Orthorhombic Li3VS2Se2 from first principles

The starting structure is a calculated one from the Open Quantum Materials Database.

How was it computed?
The geometry is from r2SCAN (our DFT code, 500 eV cutoff) under symmetry constraints. Single-point runs followed with the hybrid HSE06 (VASP). Values from PBEsol (our DFT code) and the machine-learned potential PET-MAD-S 1.6 follow a separate relaxation.

Computing times, on virtual CPUs of a shared AMD EPYC server
Method | k-points | One run
r2SCAN (our DFT code) | 4×4×4 | 47 s on 1 CPU
PBEsol (our DFT code) | 4×4×4 | 23 s on 1 CPU
r2SCAN+D3(BJ)-ATM (our DFT code) | 4×4×4 | 21 s on 1 CPU
DD-RSH-CAM (VASP) | 2×2×2 | not given
HSE06 (VASP) | 3×3×3 | not given
PET-MAD-S 1.6 | n/a | under 1 s on 1 CPU
PBEsol+DMFT (w2dynamics) | 6×6×6 | not given
One run is the wall time to compute the 8-atom cell from scratch, at fixed geometry with those k-points, plus any analysis of its bands, orbitals and charges, which differs between methods. One run of DD-RSH-CAM (VASP) leaves out the run for its permittivity. Semilocal runs correct the energies, forces and stresses of HSE06 (VASP) for a coarse k-mesh, and a single run's time leaves them out. DMFT's k-points and times are for primitive cells, which can have fewer atoms, and one run covers its bands and all the iterations of its loop.

The formation energy's elemental references include the S8 molecule. The HSE06 k-mesh is coarse, which can put its gap about 0.05 eV off.

Where are the atoms?
Orthorhombic, Cmm2 (No. 35), with a = 8.294 Å, b = 8.793 Å, c = 6.046 Å
Li 2a (0, 0, 0.002), 4c (1/4, 1/4, 0.519)
S 4e (0, 0.199, 0.718)
V 2a (0, 0, 0.511)
Se 4d (0.225, 0, 0.295)

What does the calculation predict?
Property | r2SCAN | HSE06 | PBEsol | PET-MAD-S 1.6
Band gap (eV) | 1.90 | 2.69 | 1.62 | n/a
Formation energy (eV/atom) | −1.199 | n/a | −1.009 | −1.208
Volume per atom (Å³) | 27.56 | n/a | 26.85 | 27.24
Mean static permittivity | 4.2 | n/a | 4.5 | n/a
Bulk modulus (GPa) | n/a | n/a | 11 | 13
Harmonic-mean electron mass (m_e) | 2.192 | 2.078 | 2.036 | n/a
Long-wavelength refractive index | 1.81 | n/a | 1.87 | n/a
Shear modulus (GPa) | n/a | n/a | 5 | 5
Debye temperature from elasticity (K) | n/a | n/a | 168 | 172

In r2SCAN the gap is indirect; the valence edge is mainly Se p and S p; the conduction edge is mainly V d. The hybrid DD-RSH-CAM in the program VASP disagrees on the band gap, giving 4.38 eV. Dynamical mean-field theory (PBEsol+DMFT in w2dynamics; U = 4.9 eV and J = 0.64 eV on V d; a static U of 3 eV on S p and 3 eV on Se p) describes the paramagnet at 600 K. Such results depend on U and J, and a gap is typically 0.6 eV off. The paramagnet is an insulator, whose states are 1% V d just below the gap and 68% just above. It has a gap of about 1.7 eV and no large unscreened d moment.

What is known of its stability?
At 0 K, r2SCAN finds no imaginary vibration at the zone centre.